Computed properties of Ta2Nb3P5 (R-3m)

This crystal was derived from Ta2Nb3N5 (R-3m; itself made from NbN by substitution) by replacing N by P.

We optimised the atoms and lattice with plane-wave r2SCAN in our DFT code, keeping the symmetry. For comparison we relaxed it with PBE (our DFT code) and the machine-learned potential PET-MAD-S 1.6.

Computing times, on virtual CPUs of a shared Intel Xeon (Granite Rapids) server
Method | k-points | One run
r2SCAN (our DFT code) | 10×10×10 | 3.6 min on 2 CPUs
r2SCAN (VASP) | 10×10×10 | not given
PBE (our DFT code) | 10×10×10 | 4.1 min on 1 CPU
r2SCAN+D3(BJ)-ATM (our DFT code) | 10×10×10 | 3 min on 2 CPUs
PET-MAD-S 1.6 | n/a | under 1 s on 1 CPU
One run is the wall time to compute the 10-atom cell from scratch, at fixed geometry with those k-points, plus any analysis of its bands, orbitals and charges, which differs between methods.

A machine-learned potential finds that this structure, once disturbed, distorts and gains at least 168 meV per atom. The density of states is a broadened average over interpolated bands, and can be 20% or more from the value at the Fermi level itself. The formation energy's elemental references include orthorhombic P.

The crystal is trigonal (R-3m). Its primitive cell in POSCAR format:
Ta2Nb3P5
1.0
1.789 3.0987 0
-1.789 3.0987 0
0 -2.0658 14.5865
P Nb Ta
5 3 2
Direct
0.7999 0.7999 0.3996
0.3993 0.3993 0.1979
0 0 0
0.6007 0.6007 0.8021
0.2001 0.2001 0.6004
0.1004 0.1004 0.3011
0.8996 0.8996 0.6989
0.5 0.5 0.5
0.6999 0.6999 0.0997
0.3001 0.3001 0.9003

Property | Method and value
Formation energy (eV/atom) | r2SCAN gives −0.623, PBE gives −0.568, PET-MAD-S 1.6 gives −0.603
Volume per atom (Å³) | r2SCAN gives 16.17, PBE gives 16.28, PET-MAD-S 1.6 gives 16.43
Bulk modulus (GPa) | PET-MAD-S 1.6 gives 154
Density of states at E_F (states/eV per atom) | r2SCAN gives 0.65, PBE gives 0.69

It has no band gap in r2SCAN, and the states at the Fermi level are mainly Nb d and Ta d. With 14×14×14 k-points in place of 10×10×10, r2SCAN gives a density of states at E_F of 0.71 states/eV per atom.

At 0 K, PET-MAD-S 1.6 finds it unstable, with imaginary vibration in a supercell of 40 atoms (down to 161i cm⁻¹).